Relaxed structures: MgRuIrGe

Films of MgRuIrGe with (110) faces were cut to different thicknesses. Each has the bulk's composition, and bare surfaces. The in-plane lattice was held at the bulk's, and all atoms relaxed.

MgRuIrGe (F-43m), relaxed in PBEsol (VASP):
{"group": "F-43m", "cell": {"a": 6.043}, "sites": [["Ge", "4b", 0, 0, 0.5], ["Ir", "4d", 0.25, 0.25, 0.75], ["Mg", "4a", 0, 0, 0], ["Ru", "4c", 0.25, 0.25, 0.25]]}

The (110) surface of MgRuIrGe (F-43m), 4.3 Å film, relaxed in r2SCAN (VASP):
8
Lattice="6.0563 0 0 0 4.2824 0 0 0 15.1365" pbc="T T F"
Mg 2.963 2.141 5.993
Ge 0.035 2.141 6.447
Ru 4.715 0 6.696
Ir 1.371 0 6.782
Ru 1.686 2.141 8.441
Ir 4.399 2.141 8.355
Ge 3.064 0 8.689
Mg 5.991 0 9.143

The (110) surface of MgRuIrGe (F-43m), 4.3 Å film, relaxed in PBEsol (VASP):
8
Lattice="6.0428 0 0 0 4.2729 0 0 0 15.1365" pbc="T T F"
Mg 2.979 2.136 5.96
Ge 0.017 2.136 6.405
Ir 1.364 0 6.796
Ru 4.705 0 6.751
Ir 4.385 2.136 8.34
Ru 1.683 2.136 8.386
Ge 3.038 0 8.731
Mg 6 0 9.176

The (110) surface of MgRuIrGe (F-43m), 6.4 Å film, relaxed in r2SCAN (VASP):
12
Lattice="6.0563 0 0 0 4.2824 0 0 0 17.2731" pbc="T T F"
Mg 3.008 2.141 6.148
Ir 1.473 0 6.637
Ru 4.605 0 6.587
Ge 0.002 2.141 6.561
Ge 3.049 0 8.637
Mg 6.03 0 8.637
Ru 1.578 2.141 8.637
Ir 4.477 2.141 8.637
Ir 1.473 0 10.636
Ru 4.605 0 10.686
Ge 0.002 2.141 10.712
Mg 3.008 2.141 11.125

The (110) surface of MgRuIrGe (F-43m), 6.4 Å film, relaxed in PBEsol (VASP):
12
Lattice="6.0428 0 0 0 4.2729 0 0 0 17.2731" pbc="T T F"
Mg 3.001 2.136 6.099
Ir 1.47 0 6.64
Ru 4.593 0 6.597
Ge 0 2.136 6.566
Ge 3.04 0 8.637
Mg 6.021 0 8.637
Ru 1.591 2.136 8.637
Ir 4.456 2.136 8.637
Ir 1.47 0 10.633
Ru 4.593 0 10.676
Ge 0 2.136 10.708
Mg 3.001 2.136 11.175

The (110) surface of MgRuIrGe (F-43m), 8.5 Å film, relaxed in r2SCAN (VASP):
16
Lattice="6.0563 0 0 0 4.2824 0 0 0 19.4096" pbc="T T F"
Mg 3.004 2.141 6.12
Ge 6.047 2.141 6.519
Ir 1.453 0 6.623
Ru 4.601 0 6.591
Ge 3.04 0 8.633
Ru 1.554 2.141 8.606
Ir 4.532 2.141 8.63
Mg 6.05 0 8.699
Mg 3.022 2.141 10.711
Ir 1.504 0 10.78
Ru 4.582 0 10.804
Ge 0.012 2.141 10.777
Ru 1.573 2.141 12.819
Ir 4.481 2.141 12.787
Ge 3.019 0 12.89
Mg 6.032 0 13.289

The (110) surface of MgRuIrGe (F-43m), 8.5 Å film, relaxed in PBEsol (VASP):
16
Lattice="6.0428 0 0 0 4.2729 0 0 0 19.4096" pbc="T T F"
Mg 2.997 2.136 6.07
Ge 6.033 2.136 6.516
Ir 1.451 0 6.636
Ru 4.59 0 6.611
Ge 3.033 0 8.648
Ru 1.557 2.136 8.593
Ir 4.516 2.136 8.619
Mg 6.038 0 8.712
Mg 3.017 2.136 10.698
Ir 1.494 0 10.791
Ru 4.578 0 10.817
Ge 0.011 2.136 10.761
Ru 1.568 2.136 12.798
Ir 4.472 2.136 12.773
Ge 3.011 0 12.894
Mg 6.018 0 13.339
